Relaxed structures: GaAlN2

Biaxial strain was applied to GaAlN2 in the (001) plane. Positive strain is tensile. Indices refer to the conventional cell of the ordered crystal (Pmn21). On the hexagonal axes of the simpler crystal in which Al and Ga aren't told apart, (001) is of the type {0001}. The atoms and the rest of the lattice relaxed, so that the only stress is the imposed one.

GaAlN2 (Pmn21), -0.8% biaxial strain in the (001) plane, relaxed in PBE (VASP):
{"group": "Pmn2_1", "cell": {"a": 3.146, "b": 5.451, "c": 5.156}, "sites": [["Al", "2a", 0, 0.4191, 0.5015], ["Ga", "2a", 0, 0.0859, 0.0001], ["N", "2a", 0, 0.0914, 0.6189], ["N", "2a", 0, 0.4257, 0.1296]]}

GaAlN2 (Pmn21), +0.8% biaxial strain in the (001) plane, relaxed in PBE (VASP):
{"group": "Pmn2_1", "cell": {"a": 3.197, "b": 5.539, "c": 5.117}, "sites": [["Al", "2a", 0, 0.419, 0.5031], ["Ga", "2a", 0, 0.0858, 0.0024], ["N", "2a", 0, 0.0915, 0.617], ["N", "2a", 0, 0.4259, 0.1275]]}

GaAlN2 (Pmn21), +1.6% biaxial strain in the (001) plane, relaxed in PBE (VASP):
{"group": "Pmn2_1", "cell": {"a": 3.223, "b": 5.583, "c": 5.097}, "sites": [["Al", "2a", 0, 0.4189, 0.5038], ["Ga", "2a", 0, 0.0857, 0.0034], ["N", "2a", 0, 0.0916, 0.6162], ["N", "2a", 0, 0.426, 0.1266]]}

GaAlN2 (Pmn21), +1.6% biaxial strain in the (001) plane, other dimensions held, relaxed in PBE (VASP):
{"group": "Pmn2_1", "cell": {"a": 3.223, "b": 5.583, "c": 5.136}, "sites": [["Al", "2a", 0, 0.4189, 0.5033], ["Ga", "2a", 0, 0.0856, 0.0026], ["N", "2a", 0, 0.0916, 0.6168], ["N", "2a", 0, 0.4259, 0.1273]]}
